Relaxed structures: CdSiS3

Sheets with different numbers of (0001) layers were taken from layered CdSiS3, stacked as in the bulk. Each sheet stands free in vacuum, and its atoms and in-plane lattice relaxed.

A sheet of CdSiS3 (P3m1), 1 layer, relaxed in PBE+D3(BJ) (VASP):
5
Lattice="3.46 0 0 -1.73 2.9964 0 0 0 19.2199" pbc="T T F"
S 0 1.998 6.482
Cd 1.73 0.999 7.971
S 0 0 10.142
Si 0 1.998 11.501
S 1.73 0.999 12.736

A sheet of CdSiS3 (P3m1), 2 layers, relaxed in PBE+D3(BJ) (VASP):
10
Lattice="3.4596 0 0 -1.7298 2.9961 0 0 0 28.3986" pbc="T T F"
S 0 1.997 6.46
Cd 1.73 0.999 7.954
S 0 0 10.117
Si 0 1.997 11.487
S 1.73 0.999 12.711
S 0 1.997 15.694
Cd 1.73 0.999 17.176
S 0 0 19.335
Si 0 1.997 20.695
S 1.73 0.999 21.93
